Relaxed structures: Ta2Nb2AsP3

The amount of Hf in Ta2Nb2AsP3 was varied, by putting it in place of one Nb atom (site 1 of 2) in cells of 24 and 16 atoms. In each cell the atoms and the lattice relaxed.

Hf substituting for Nb (site 1 of 2) in Ta2Nb2AsP3 (Cm), 16.7% Hf, relaxed in r2SCAN (VASP):
24
Lattice="-1.8891 -3.3646 6.4667 4.134 1.6843 6.4671 -6.0257 5.052 0.0025" pbc="T T T"
P 0.433 -0.001 1.868
P -2.775 3.345 2.679
Ta -0.947 1.694 3.228
Nb -4.197 1.691 3.993
Hf -4.193 5.052 3.999
P -0.489 0.006 5.136
P -6.5 1.686 5.112
P -0.471 3.367 5.111
As -3.745 0.002 5.928
As 2.289 1.705 5.952
As -3.736 3.35 5.958
Nb -1.84 -1.675 6.478
Nb -1.843 1.684 6.49
Nb -1.834 5.049 6.481
Ta 0.848 0.01 7.319
Ta -5.178 1.679 7.311
Ta 0.85 3.367 7.32
P -1.454 -0.002 8.363
P -1.453 3.375 8.366
P -4.665 3.393 9.144
P 1.347 1.687 9.164
Ta -2.826 1.686 9.702
Ta -2.843 5.046 9.701
Nb -0.06 -0.004 10.46

Hf substituting for Nb (site 1 of 2) in Ta2Nb2AsP3 (Cm), 16.7% Hf, relaxed in PBE (VASP):
24
Lattice="-1.896 -3.3766 6.4931 4.1272 1.6889 6.4864 -6.0274 5.0704 0.0087" pbc="T T T"
P 0.424 -0.001 1.871
P -2.78 3.357 2.693
Ta -0.95 1.698 3.244
Nb -4.202 1.696 4.009
Hf -4.2 5.069 4.015
P -6.506 1.693 5.138
P -0.477 3.377 5.132
P -0.497 0.007 5.156
As -3.752 0.002 5.951
As 2.284 1.71 5.969
As -3.744 3.361 5.981
Nb -1.842 -1.68 6.505
Nb -1.844 1.69 6.518
Nb -1.836 5.067 6.507
Ta 0.84 0.009 7.347
Ta -5.188 1.684 7.348
Ta 0.841 3.377 7.349
P -1.466 -0.003 8.394
P -1.466 3.389 8.397
P 1.331 1.692 9.199
P -4.678 3.405 9.183
Ta 3.174 -0.004 9.733
Ta -2.835 1.691 9.743
Nb -0.071 -0.005 10.496

Hf substituting for Nb (site 1 of 2) in Ta2Nb2AsP3 (Cm), 25% Hf, relaxed in r2SCAN (VASP):
16
Lattice="-6.0303 1.6892 0.0044 -0.0016 6.7512 -0.0006 1.8963 -3.3755 -6.4753" pbc="T T T"
Nb -4.085 0.002 -6.454
Nb -4.086 3.377 -6.461
Ta -1.391 -1.689 -5.621
Ta -1.392 1.69 -5.625
P -3.7 1.689 -4.573
P -3.704 5.065 -4.601
P -0.884 0.022 -3.793
P -0.876 3.356 -3.792
Ta 0.947 -1.673 -3.239
Ta 0.948 1.673 -3.247
Nb -2.305 1.69 -2.476
Hf -2.305 5.061 -2.468
P -4.613 1.686 -1.356
P -4.632 5.069 -1.333
As -1.852 3.356 -0.512
As -1.852 6.772 -0.517

Hf substituting for Nb (site 1 of 2) in Ta2Nb2AsP3 (Cm), 25% Hf, relaxed in PBE (VASP):
16
Lattice="-6.0331 1.6951 0.0096 -0.0018 6.774 -0.0007 1.9028 -3.3869 -6.5005" pbc="T T T"
Nb -4.077 0.002 -6.473
Nb -4.078 3.389 -6.48
Ta -1.388 -1.695 -5.636
Ta -1.388 1.695 -5.643
P -3.7 1.695 -4.589
P -3.709 5.083 -4.617
P -0.883 0.022 -3.805
P -0.876 3.367 -3.804
Ta 0.951 -1.68 -3.251
Ta 0.952 1.681 -3.257
Nb -2.302 1.695 -2.486
Hf -2.305 5.078 -2.479
P -4.612 1.692 -1.356
P -4.635 5.086 -1.334
As -1.851 3.367 -0.514
As -1.852 6.795 -0.519
